Computed properties of CaYPdAg (F-43m)

CaYPdAg was derived from CaYAuAg (F-43m) by replacing Au by Pd.

Method
We optimised the atoms and lattice with plane-wave r2SCAN in our DFT code, keeping the symmetry. For comparison we relaxed it with the hybrid HSE06 (our DFT code) and PBEsol (our DFT code).

Computing times, on virtual CPUs of a shared AMD EPYC server
Method | k-points | One run
r2SCAN (our DFT code) | 9×9×9 | 42 s on 1 CPU
PBEsol (our DFT code) | 9×9×9 | 26 s on 1 CPU
OFR2 (VASP) | 9×9×9 | not given
TPSS (VASP) | 9×9×9 | not given
HSE06 (our DFT code) | 7×7×7 | 44 s on 4 CPUs
One run is the wall time to compute the 4-atom cell from scratch, at fixed geometry with those k-points, plus any analysis of its bands, orbitals and charges, which differs between methods.

The plasma energy is the unscreened one, from the bands' slopes on the Fermi surface, which was sampled on a fine grid of its own, and not on the k-mesh. It is not the plasmon's energy, which is shifted by transitions between bands. Among metals that have been measured, Drude fits to optical data mostly come within 10% of such values for simple and noble metals. They are up to about 40% lower for transition metals and their compounds, and lower still for strongly correlated ones. The resistivity is only the part that phonons cause in a perfect, ordered crystal, by the Boltzmann equation with harmonic phonons and no thermal expansion. In tests, half of 74 compounds measured 1.1 to 2 times r2SCAN's value, or 1.2 to 2.1 times PBEsol's, in part from their defects. A quarter measured more, carbides often several times as much, and a few about a third less than was computed. HSE06 tends to make a metal's bands too wide and its moments too large, so a GGA is often nearer to measurement.

Structure
Cubic, F-43m (No. 216), with a = 7.125 Å
Ca 4a (0, 0, 0)
Y 4b (0, 0, 1/2)
Ag 4c (1/4, 1/4, 1/4)
Pd 4d (1/4, 1/4, 3/4)

Stability
At 0 K, r2SCAN finds no imaginary vibration in a supercell of 32 atoms.

Properties
Property | Method and value
Formation energy (eV/atom) | r2SCAN gives −0.531, HSE06 gives −0.565, PBEsol gives −0.513
Volume per atom (Å³) | r2SCAN gives 22.60, HSE06 gives 23.12, PBEsol gives 21.88
Resistivity from phonons at 300 K (mean over directions), in μΩ cm | r2SCAN gives 11.4, PBEsol gives 11.1
Drude plasma energy (mean over directions), in eV | r2SCAN gives 5.83, PBEsol gives 5.75

It has no band gap in r2SCAN. It has none in HSE06 either.